Monoclinic Ge2STe3 from first principles

Ge2STe3 was built from Ge2SSe3 (Cm) by replacing Se by Te.

How was it computed?
Our DFT code relaxed the cell in rVV10, with our DFT code's soft PAW datasets, plane waves to 420 eV, Gaussian smearing of 0.1 eV. A copy was also relaxed with r2SCAN+D3(BJ) (our DFT code) and BEEF-vdW (VASP).

Computing times, on virtual CPUs of a shared AMD EPYC server
Method | k-points | One run
rVV10 (our DFT code) | 7×7×7 | 92 s on 1 CPU
BEEF-vdW (VASP) | 7×7×7 | not given
r2SCAN+D3(BJ) (our DFT code) | 7×7×7 | 89 s on 1 CPU
RPA@r2SCAN (VASP) | n/a | not given
One run is the wall time to compute the 6-atom cell from scratch, at fixed geometry with those k-points, plus any analysis of its bands, orbitals and charges, which differs between methods. The RPA's time for a cell covers about twenty starts of its program, on the primitive cell and several k-meshes, which count as one run.

Spin-orbit coupling is left out of the properties listed below, though the crystal holds Te. The formation energy's elemental references include the S8 molecule. BEEF-vdW is a GGA with nonlocal correlation for dispersion forces, fitted with surface chemistry in mind. BEEF-vdW typically makes a semiconductor's gap 0.9 eV too narrow. The density of states is a broadened average over interpolated bands, and can be 20% or more from the value at the Fermi level itself. The geometry comes from the rVV10 functional, which tends to make lattice constants too large, by up to about 3%.

What does the calculation predict?
Property | Method and value
Band gap (eV) | rVV10 gives 0.00, r2SCAN+D3(BJ) gives 0.22, BEEF-vdW gives 0.34
Formation energy (eV/atom) | rVV10 gives −0.031, r2SCAN+D3(BJ) gives −0.082, BEEF-vdW gives −0.083
Volume per atom (Å³) | rVV10 gives 32.89, r2SCAN+D3(BJ) gives 33.73, BEEF-vdW gives 38.70
Density of states within 0.4 eV of E_F (states/eV per atom) | rVV10 gives 0.47

It has no band gap in rVV10, and the states at the Fermi level are mainly Te p.

What is known of its stability?
At 0 K, rVV10 finds almost no stiffness against one strain, though local-orbital rev-vdW-DF2 in the program CP2K finds no imaginary vibration at the zone centre. The RPA's numerical error is about 5 meV per atom in a crystal with a clear gap and 15 in one without, or at times three times that, so it doesn't resolve smaller differences. In RPA@r2SCAN (VASP), at the rVV10 geometry and so with some strain energy, this crystal's formation energy from the elements is −0.047 eV/atom.

Where are the atoms?
The crystal is monoclinic (Cm). Its primitive cell in extended XYZ format, in Å:
6
Lattice="-3.2173 2.4077 5.2797 3.2173 2.4077 5.2797 0 3.4251 -5.2261" pbc="T T T"
S 0 1.682 -0.421
Ge -1.644 2.445 5.248
Ge 1.644 2.445 5.248
Te 0 6.223 5.92
Te 0 6.253 2.099
Te 0 2.185 3.157